Computed properties of Nb2Mo4IrAl (Pm)

The starting structure is that of Mo3Al (Pm-3n), with 1/3 of the Mo replaced by Nb and 1/2 of the Al replaced by Ir in one ordered arrangement.

We optimised the atoms and lattice with plane-wave r2SCAN in our DFT code, keeping the symmetry. We then ran the hybrid HSE06 (our DFT code) on the result. For comparison we relaxed it with PBEsol (our DFT code) and the machine-learned potential PET-OMAD-S.

Computing times, on virtual CPUs of a shared AMD EPYC server
Method | k-points | One run
r2SCAN (our DFT code) | 7×7×7 | 2.1 min on 1 CPU
PBEsol (our DFT code) | 7×7×7 | 94 s on 1 CPU
TPSS (VASP) | 7×7×7 | not given
HSE06 (our DFT code) | 6×6×6 | 2.1 min on 4 CPUs
PET-OMAD-S | n/a | under 1 s on 1 CPU
One run is the wall time to compute the 8-atom cell from scratch, at fixed geometry with those k-points, plus any analysis of its bands, orbitals and charges, which differs between methods.

HSE06 tends to make a metal's bands too wide and its moments too large, so a GGA is often nearer to measurement. The density of states is a broadened average over interpolated bands, and can be 20% or more from the value at the Fermi level itself.

The crystal is monoclinic (Pm). Its primitive cell in extended XYZ format, in Å:
8
Lattice="5.0081 0 0.0148 0 5.0176 0 0.0149 0 5.0517" pbc="T T T"
Al 2.527 2.509 2.518
Nb 2.528 0 3.813
Nb 1.229 2.509 0.034
Mo 5.007 3.759 2.524
Mo 5.007 1.258 2.524
Mo 2.535 0 1.296
Mo 3.749 2.509 5.033
Ir 0.008 0 0.004

Property | r2SCAN | HSE06 | PBEsol | PET-OMAD-S
Formation energy (eV/atom) | −0.240 | n/a | −0.221 | −0.252
Volume per atom (Å³) | 15.87 | n/a | 15.58 | 15.56
Bulk modulus (GPa) | n/a | n/a | 245 | 223
Density of states at E_F (states/eV per atom) | 1.09 | 0.85 | 1.14 | n/a
Shear modulus (GPa) | n/a | n/a | 97 | 105
Debye temperature from elasticity (K) | n/a | n/a | 405 | 421
Highest phonon at Γ (cm⁻¹) | n/a | n/a | 332 | 330

It has no band gap in r2SCAN. It has none in HSE06 either.

At 0 K, r2SCAN finds no imaginary vibration in a supercell of 64 atoms.